Relaxed structures: W5Si3

A uniaxial stress strained W5Si3 along [001]. Positive strain is tensile. The atoms and the rest of the lattice relaxed, so that the only stress is the imposed one.

W5Si3 (I4/mcm), relaxed in PBEsol (VASP):
{"group": "I4/mcm", "cell": {"a": 9.597, "c": 4.938}, "sites": [["Si", "4a", 0, 0, 0.25], ["Si", "8h", 0.1683, 0.3317, 0], ["W", "4b", 0, 0.5, 0.25], ["W", "16k", 0.0748, 0.2242, 0.5]]}

W5Si3 (I4/mcm), -1% uniaxial strain along [001], relaxed in PBEsol (VASP):
{"group": "I4/mcm", "cell": {"a": 9.622, "c": 4.889}, "sites": [["Si", "4a", 0, 0, 0.25], ["Si", "8h", 0.1682, 0.3318, 0], ["W", "4b", 0, 0.5, 0.25], ["W", "16k", 0.0753, 0.2243, 0.5]]}

W5Si3 (I4/mcm), +1% uniaxial strain along [001], relaxed in PBEsol (VASP):
{"group": "I4/mcm", "cell": {"a": 9.572, "c": 4.988}, "sites": [["Si", "4a", 0, 0, 0.25], ["Si", "8h", 0.1684, 0.3316, 0], ["W", "4b", 0, 0.5, 0.25], ["W", "16k", 0.0741, 0.224, 0.5]]}

W5Si3 (I4/mcm), +2% uniaxial strain along [001], relaxed in PBEsol (VASP):
{"group": "I4/mcm", "cell": {"a": 9.547, "c": 5.037}, "sites": [["Si", "4a", 0, 0, 0.25], ["Si", "8h", 0.1686, 0.3314, 0], ["W", "4b", 0, 0.5, 0.25], ["W", "16k", 0.0734, 0.2239, 0.5]]}

W5Si3 (I4/mcm), +2% uniaxial strain along [001], other dimensions held, relaxed in PBEsol (VASP):
{"group": "I4/mcm", "cell": {"a": 9.597, "c": 5.037}, "sites": [["Si", "4a", 0, 0, 0.25], ["Si", "8h", 0.1685, 0.3315, 0], ["W", "4b", 0, 0.5, 0.25], ["W", "16k", 0.0737, 0.2241, 0.5]]}
